Trigonal RuCoPd2Si8 from first principles

This crystal was modelled from RuCoNi2Si8 (R-3m; itself made from CoSi2 by substitution) by replacing Ni by Pd.

Method
The DFT code relaxed the cell in PBE, with the DFT code's soft PAW datasets, plane waves to 420 eV, Gaussian smearing of 0.1 eV. A copy was also relaxed with the machine-learned potential PET-OMat-S and r2SCAN.

Computing times, on virtual CPUs of a shared Intel Xeon (Granite Rapids) server
Method | k-points | One run
PBE | 10×10×10 | 3.6 min on 1 CPU
r2SCAN | 10×10×10 | 2.6 min on 2 CPUs
PET-OMat-S | n/a | under 1 s on 1 CPU
One run is the wall time to compute the 12-atom cell from scratch, at fixed geometry with those k-points, plus any analysis of its bands, orbitals and charges, which differs between methods.

The density of states is a broadened average over interpolated bands, and can be 20% or more from the value at the Fermi level itself. The properties listed below are for a state with no moment on Co.

Properties
Formation energy (eV/atom): PBE gives −0.307, PET-OMat-S gives −0.312, r2SCAN gives −0.277
Volume per atom (Å³): PBE gives 15.06, PET-OMat-S gives 15.03, r2SCAN gives 14.68
Bulk modulus (GPa): PET-OMat-S gives 145
Density of states within 0.4 eV of E_F (states/eV per atom): PBE gives 0.30, r2SCAN gives 0.27

It has no band gap in PBE.

Stability
At 0 K, PET-OMat-S finds no imaginary vibration at the zone centre.

Structure
{"space_group": "R-3m (No. 166, hexagonal axes)", "abc_angstrom": [3.951, 3.951, 40.093], "angles": [90, 90, 120], "sites": [["Si", "6c", 0, 0, 0.3113], ["Si", "6c", 0, 0, 0.0606], ["Si", "6c", 0, 0, 0.1839], ["Si", "6c", 0, 0, 0.443], ["Co", "3b", 0, 0, 0.5], ["Pd", "6c", 0, 0, 0.2472], ["Ru", "3a", 0, 0, 0]]}